Li2Pr2Cr3O10 (C2/m)

The starting structure is that of Li2La2Ti3O10 (I4/mmm), with La replaced by Pr, and Ti replaced by Cr.

Method
VASP relaxed the atoms and the lattice in PBE+U, with PBE PAW potentials (Li_sv, O, Cr_pv, Pr_3), a 520 eV cutoff, Gaussian smearing of 0.05 eV, U = 3.7 eV on Cr d and 6×6×6 k-points along the computed cell's own vectors. r2SCAN was run once at that geometry, with no U, from the same starting spins. Its potential for Cr has the 3p shell in the core. The spins are collinear and spin–orbit coupling is left out, so no moment has an orbital part. An atom's moment is the part within a sphere round it, so the atoms' moments needn't add up to the cell's. In a test, such moments on V to Ni lay typically 0.2 to 0.4 μB from measured ordered moments. In a test, a search of spin orders like the one below ended with antiparallel spins for three in four known antiferromagnets, and with parallel ones for seven in eight ferromagnets.

Computing times, on virtual CPUs of a shared Intel Xeon server
Method | k-points | Work | Runs | Total CPU time
PBE+U (VASP) | 6×6×6 | 1 cell of 17 atoms, relaxed | 22 | 31 h
r2SCAN (VASP) | 6×6×6 | 1 cell of 17 atoms, fixed geometry | 1 | 15 h
A total includes any relaxation, mostly from another method's geometry, and further runs for band edges, spin states, other properties or references, whose cells and meshes can differ.

The relaxed crystal lies within 0.1 Å of the higher symmetry I4/mmm. In a test of crystals so near a higher symmetry, about one in twenty had stopped over 1 meV per atom short of its minimum. The 4f electrons of Pr are frozen in the core, as in Pr³⁺, so no computed moment includes theirs. By Hund's rules the free ion has 3.2 μB, from spin and orbit together, and a crystal's field can lower that. The PBE+U formation energy is against the pure elements, each relaxed by the same method but with no U on Cr. It includes the fitted corrections of Wang et al. (2021) that the Materials Project uses: −0.687 eV for each O and −1.999 eV for each Cr. In a test on known compounds, such values lay typically 0.05 eV per atom from measured enthalpies, and over 0.18 in one case of ten. It doesn't show whether the crystal is stable against other compounds.

Results
Net spin moment of the 17-atom cell, without the 4f electrons of Pr: PBE+U gives 6.00 μB, r2SCAN gives 6.00 μB
Formation energy: PBE+U gives −2.597 eV/atom
Volume: PBE+U gives 11.13 Å³ per atom

In PBE+U the state given has parallel spins, and a gap at the computed k-points. Its spins started with sizes of 4 μB on Cr. The crystal was first relaxed from a start with parallel spins, and two other patterns of signs were then tried at that geometry. The first state was taken further. The nearest other had antiparallel spins that don't cancel, with a net moment of 1.39 μB for this cell, and lay 19 meV per atom of Cr above it. An order that wasn't tried may lie lower. While the symmetry was kept, the lowest of these states had partly filled d levels and no gap. So it was relaxed again with no symmetry, which lets the d orbitals fill otherwise. That lowered it by 37 meV per atom, and gave the structure and values here. The orders weren't compared again. Any distortions of under 0.02 Å were then averaged out. The crystal started in the space group I4/mmm and ended in C2/m. That change may belong to this one state at 0 K, and need not be seen in a sample.

Structure
The crystal is monoclinic (C2/m). Its 17-atom cell in extended XYZ format, in Å:
17
Lattice="-0.005 -3.8605 0 -3.8547 -0.005 0 1.9248 -1.9278 -12.7184" pbc="T T T"
Li -0.001 -1.941 -6.358
Li -1.931 -3.873 -6.381
O -0.001 -1.941 -3.667
O -0.004 -3.871 -5.76
O -1.929 -1.943 -6.979
O -0.001 -1.941 -0.011
O -1.931 -3.873 -3.662
O -1.926 -0.013 -0.011
O -0.004 -3.871 -1.883
O -1.929 -1.943 -10.856
O -0.001 -1.941 -9.077
O -1.931 -3.873 -9.073
Cr -1.929 -1.943 -8.735
Cr -0.004 -3.871 -4.004
Cr 0.001 -0.01 -0.011
Pr -1.929 -1.943 -2.081
Pr -0.004 -3.871 -10.658

Spin moments in μB, without the 4f electrons of Pr, in the same order of atoms:
PBE+U: 0.00 0.00 −0.02 −0.08 −0.08 0.00 −0.02 0.00 −0.04 −0.04 −0.02 −0.02 2.08 2.09 2.02 0.01 0.01
r2SCAN: 0.00 0.00 −0.01 −0.09 −0.09 0.00 −0.01 −0.02 −0.02 −0.02 −0.01 −0.01 2.02 2.03 2.03 0.01 0.01